Relaxed structures: YScIn2N4

In YScIn2N4, one Sc atom in 4 was replaced by Lu or Hf. All runs used one cell of 32 atoms, in which the atoms and the lattice relaxed.

YScIn2N4 (C2/m), relaxed in HSE06:
{"group": "C2/m", "cell": {"a": 21.435, "b": 3.315, "c": 5.748, "beta": 95.15}, "sites": [["In", "4i", 0.1873, 0.5, 0.0646], ["In", "4i", 0.1876, 0, 0.5599], ["N", "2b", 0, 0.5, 0], ["N", "2c", 0, 0, 0.5], ["N", "4i", 0.1232, 0.5, 0.3635], ["N", "4i", 0.1262, 0, 0.8873], ["N", "4i", 0.249, 0.5, 0.7459], ["Sc", "4i", 0.0633, 0, 0.1868], ["Y", "4i", 0.0644, 0.5, 0.6897]]}

Lu substituting for Sc in YScIn2N4 (C2/m), 1 in 4, relaxed in r2SCAN:
32
Lattice="0.0001 6.6755 0.0001 0.5105 3.3377 -5.7634 -10.7767 -1.669 0.0175" pbc="T T T"
In -6.249 3.345 -5.382
In -6.25 6.668 -5.382
N -2.26 3.336 -5.111
N -2.273 6.677 -5.107
Lu -8.991 1.669 -4.672
Sc -9.004 5.006 -4.675
N -4.989 1.671 -4.29
N -4.977 5.005 -4.293
Y -1.053 5.012 -3.972
Y -1.053 8.339 -3.972
N -7.776 3.367 -3.639
N -7.775 6.647 -3.639
In -3.759 3.338 -3.216
In -3.765 6.675 -3.221
N 0.232 3.338 -2.859
N 0.252 6.675 -2.882
In -6.496 1.669 -2.514
In -6.511 5.006 -2.525
N -2.472 1.663 -2.092
N -2.475 5.013 -2.091
Y -9.234 0 -1.776
Y -9.235 3.338 -1.776
N -5.27 3.334 -1.451
N -5.271 6.679 -1.449
Sc -1.258 3.338 -1.072
Sc -1.296 6.676 -1.086
N -7.972 5.006 -0.667
N -8 1.669 -0.638
In -4 1.67 -0.366
In -4.005 5.005 -0.367
N -0.016 1.697 -0.011
N -0.016 4.979 -0.011

Lu substituting for Sc in YScIn2N4 (C2/m), 1 in 4, relaxed in PBEsol:
32
Lattice="0 6.6501 0 0.5086 3.325 -5.7404 -10.7126 -1.6626 0.0196" pbc="T T T"
In -6.218 3.332 -5.359
In -6.219 6.642 -5.36
N -2.232 3.324 -5.09
N -2.244 6.651 -5.087
Lu -8.942 1.662 -4.651
Sc -8.96 4.987 -4.655
N -4.958 1.665 -4.272
N -4.946 4.986 -4.275
Y -1.047 4.992 -3.956
Y -1.047 8.308 -3.956
N -7.743 3.355 -3.625
N -7.742 6.62 -3.625
In -3.726 3.325 -3.201
In -3.732 6.65 -3.205
N 0.25 6.65 -2.87
N 0.231 3.325 -2.847
In -6.466 1.663 -2.504
In -6.48 4.987 -2.515
N -2.442 1.657 -2.08
N -2.445 4.993 -2.08
Y -9.178 0 -1.767
Y -9.179 3.325 -1.767
N -5.239 3.322 -1.444
N -5.239 6.654 -1.442
Sc -1.245 3.325 -1.069
Sc -1.279 6.65 -1.082
N -7.938 4.987 -0.665
N -7.966 1.662 -0.634
In -3.969 1.663 -0.363
In -3.974 4.987 -0.364
N -0.016 1.691 -0.011
N -0.015 4.959 -0.011

Lu substituting for Sc in YScIn2N4 (C2/m), 1 in 4, relaxed in HSE06:
32
Lattice="0.0001 6.6555 0.0001 0.5088 3.3277 -5.7455 -10.748 -1.664 0.0167" pbc="T T T"
In -6.231 3.335 -5.366
In -6.233 6.647 -5.367
N -2.255 3.326 -5.094
N -2.27 6.657 -5.089
Lu -8.966 1.664 -4.658
Sc -8.98 4.991 -4.661
N -4.976 1.666 -4.277
N -4.962 4.989 -4.281
Y -1.052 4.997 -3.959
Y -1.052 8.314 -3.959
N -7.75 3.36 -3.625
N -7.749 6.623 -3.624
In -3.751 3.328 -3.207
In -3.757 6.655 -3.212
N 0.252 6.655 -2.873
N 0.227 3.328 -2.845
In -6.475 1.664 -2.505
In -6.492 4.991 -2.517
N -2.469 1.657 -2.088
N -2.472 4.999 -2.087
Y -9.21 0 -1.771
Y -9.21 3.328 -1.771
N -5.255 3.323 -1.447
N -5.256 6.66 -1.445
Sc -1.255 3.328 -1.069
Sc -1.296 6.656 -1.084
N -7.945 4.991 -0.672
N -7.977 1.664 -0.638
In -3.989 1.665 -0.365
In -3.994 4.99 -0.366
N -0.02 1.696 -0.013
N -0.019 4.959 -0.013

Hf substituting for Sc in YScIn2N4 (C2/m), 1 in 4, relaxed in r2SCAN:
32
Lattice="0.0001 6.642 -0.0002 0.5094 3.3212 -5.7412 -10.7842 -1.6606 0.0148" pbc="T T T"
N -10.244 3.278 -5.7
N -10.244 6.683 -5.7
In -6.256 3.327 -5.362
In -6.255 6.636 -5.362
N -2.294 3.322 -5.087
N -2.272 6.642 -5.099
Hf -9.062 1.661 -4.66
Sc -9.022 4.983 -4.651
N -5 1.657 -4.273
N -4.999 4.984 -4.268
Y -1.046 4.987 -3.954
Y -1.047 8.297 -3.955
N -7.814 3.296 -3.659
N -7.817 6.665 -3.66
In -3.755 3.32 -3.21
In -3.759 6.643 -3.206
N -10.476 1.661 -2.923
N 0.248 6.643 -2.869
In -6.505 1.661 -2.507
In -6.505 4.981 -2.519
N -2.475 1.668 -2.078
N -2.47 4.974 -2.077
Y -9.238 -0.002 -1.772
Y -9.237 3.323 -1.772
N -5.288 3.328 -1.452
N -5.291 6.635 -1.455
Sc -1.275 3.323 -1.062
Sc -1.255 6.641 -1.082
N -7.99 1.66 -0.638
N -8.024 4.981 -0.609
In -4 1.658 -0.365
In -4.004 4.984 -0.365

Hf substituting for Sc in YScIn2N4 (C2/m), 1 in 4, relaxed in PBEsol:
32
Lattice="-0.0001 6.6152 -0.0002 0.5061 3.3078 -5.7161 -10.7268 -1.6537 0.0138" pbc="T T T"
N -10.193 3.269 -5.678
N -10.194 6.653 -5.679
In -6.228 3.314 -5.34
In -6.228 6.609 -5.34
N -2.267 3.309 -5.066
N -2.246 6.615 -5.077
Hf -9.019 1.655 -4.64
Sc -8.982 4.963 -4.631
N -4.973 1.651 -4.256
N -4.971 4.964 -4.25
Y -1.041 4.967 -3.937
Y -1.043 8.263 -3.937
N -7.787 3.285 -3.646
N -7.79 6.637 -3.647
In -3.726 3.308 -3.195
In -3.729 6.616 -3.191
N -10.425 1.654 -2.907
N 0.247 6.616 -2.857
In -6.478 1.654 -2.498
In -6.48 4.961 -2.509
N -2.446 1.661 -2.067
N -2.441 4.955 -2.065
Y -9.19 -0.001 -1.765
Y -9.189 3.31 -1.766
N -5.26 3.314 -1.446
N -5.264 6.609 -1.449
Sc -1.259 3.309 -1.058
Sc -1.243 6.614 -1.077
N -7.963 1.654 -0.634
N -7.994 4.961 -0.608
In -3.973 1.652 -0.363
In -3.976 4.964 -0.363

Hf substituting for Sc in YScIn2N4 (C2/m), 1 in 4, relaxed in HSE06:
32
Lattice="0.0006 6.6198 -0.0009 0.507 3.3108 -5.7244 -10.7533 -1.656 0.0127" pbc="T T T"
N -10.218 3.271 -5.688
N -10.22 6.654 -5.69
In -6.238 3.317 -5.349
In -6.237 6.614 -5.35
N -2.285 3.309 -5.073
N -2.264 6.618 -5.085
Hf -9.029 1.653 -4.647
Sc -8.995 4.964 -4.639
N -4.987 1.652 -4.263
N -4.984 4.968 -4.257
Y -1.044 4.973 -3.941
Y -1.044 8.271 -3.942
N -7.793 3.291 -3.645
N -7.795 6.642 -3.646
In -3.747 3.309 -3.203
In -3.752 6.621 -3.2
N -10.448 1.654 -2.915
N 0.25 6.621 -2.861
In -6.483 1.655 -2.498
In -6.482 4.964 -2.513
N -2.468 1.659 -2.076
N -2.461 4.954 -2.076
Y -9.214 -0.002 -1.77
Y -9.212 3.31 -1.771
N -5.275 6.612 -1.453
N -5.273 3.316 -1.45
Sc -1.276 3.317 -1.056
Sc -1.255 6.622 -1.077
N -7.965 1.656 -0.637
N -8.002 4.966 -0.612
In -3.989 1.651 -0.365
In -3.993 4.966 -0.365
